Relaxed structures: Mg2Cd2ZnSe5

In Mg2Cd2ZnSe5, every Se atom was replaced by S or Te. Each began in the structure of Mg2Cd2ZnSe5, and the atoms and the lattice relaxed within its symmetry.

Mg2Cd2ZnSe5 (R3m), unstable to distortion according to a learned potential, relaxed in PBEsol (VASP):
{"group": "R3m", "cell": {"a": 3.886, "c": 47.612}, "sites": [["Cd", "3a", 0, 0, 0.0014], ["Cd", "3a", 0, 0, 0.1992], ["Mg", "3a", 0, 0, 0.6004], ["Mg", "3a", 0, 0, 0.7982], ["Se", "3a", 0, 0, 0.0981], ["Se", "3a", 0, 0, 0.2996], ["Se", "3a", 0, 0, 0.4974], ["Se", "3a", 0, 0, 0.7038], ["Se", "3a", 0, 0, 0.901], ["Zn", "3a", 0, 0, 0.4008]]}

Mg2Cd2ZnS5 (R3m), unstable to distortion according to a learned potential, relaxed in PBEsol (VASP):
{"group": "R3m", "cell": {"a": 3.708, "c": 45.468}, "sites": [["Cd", "3a", 0, 0, 0.8009], ["Cd", "3a", 0, 0, 0.9985], ["Mg", "3a", 0, 0, 0.202], ["Mg", "3a", 0, 0, 0.3997], ["S", "3a", 0, 0, 0.0987], ["S", "3a", 0, 0, 0.2959], ["S", "3a", 0, 0, 0.5031], ["S", "3a", 0, 0, 0.7008], ["S", "3a", 0, 0, 0.9016], ["Zn", "3a", 0, 0, 0.5989]]}

Mg2Cd2ZnTe5 (R3m), unstable to distortion according to a learned potential, relaxed in r2SCAN (VASP):
{"group": "R3m", "cell": {"a": 4.214, "c": 51.823}, "sites": [["Cd", "3a", 0, 0, 0.8006], ["Cd", "3a", 0, 0, 0.9986], ["Mg", "3a", 0, 0, 0.2016], ["Mg", "3a", 0, 0, 0.3996], ["Te", "3a", 0, 0, 0.0992], ["Te", "3a", 0, 0, 0.2968], ["Te", "3a", 0, 0, 0.5021], ["Te", "3a", 0, 0, 0.7002], ["Te", "3a", 0, 0, 0.9017], ["Zn", "3a", 0, 0, 0.5996]]}

Mg2Cd2ZnTe5 (R3m), unstable to distortion according to a learned potential, relaxed in PBEsol (VASP):
{"group": "R3m", "cell": {"a": 4.167, "c": 51.377}, "sites": [["Cd", "3a", 0, 0, 0.0017], ["Cd", "3a", 0, 0, 0.1993], ["Mg", "3a", 0, 0, 0.6005], ["Mg", "3a", 0, 0, 0.7982], ["Te", "3a", 0, 0, 0.0979], ["Te", "3a", 0, 0, 0.3002], ["Te", "3a", 0, 0, 0.4981], ["Te", "3a", 0, 0, 0.7032], ["Te", "3a", 0, 0, 0.9005], ["Zn", "3a", 0, 0, 0.4004]]}

Mg2Cd2ZnS5 (R3m), held on the lattice of Mg2Cd2ZnSe5, relaxed in r2SCAN (VASP):
{"group": "R3m", "cell": {"a": 3.909, "c": 47.987}, "sites": [["Cd", "3a", 0, 0, 0.0014], ["Cd", "3a", 0, 0, 0.1993], ["Mg", "3a", 0, 0, 0.6004], ["Mg", "3a", 0, 0, 0.7984], ["S", "3a", 0, 0, 0.0985], ["S", "3a", 0, 0, 0.2991], ["S", "3a", 0, 0, 0.497], ["S", "3a", 0, 0, 0.7036], ["S", "3a", 0, 0, 0.9011], ["Zn", "3a", 0, 0, 0.4011]]}

Mg2Cd2ZnS5 (R3m), held on the lattice of Mg2Cd2ZnSe5, relaxed in PBEsol (VASP):
{"group": "R3m", "cell": {"a": 3.886, "c": 47.612}, "sites": [["Cd", "3a", 0, 0, 0.0015], ["Cd", "3a", 0, 0, 0.1993], ["Mg", "3a", 0, 0, 0.6004], ["Mg", "3a", 0, 0, 0.7982], ["S", "3a", 0, 0, 0.0981], ["S", "3a", 0, 0, 0.2996], ["S", "3a", 0, 0, 0.4974], ["S", "3a", 0, 0, 0.7037], ["S", "3a", 0, 0, 0.9009], ["Zn", "3a", 0, 0, 0.4008]]}
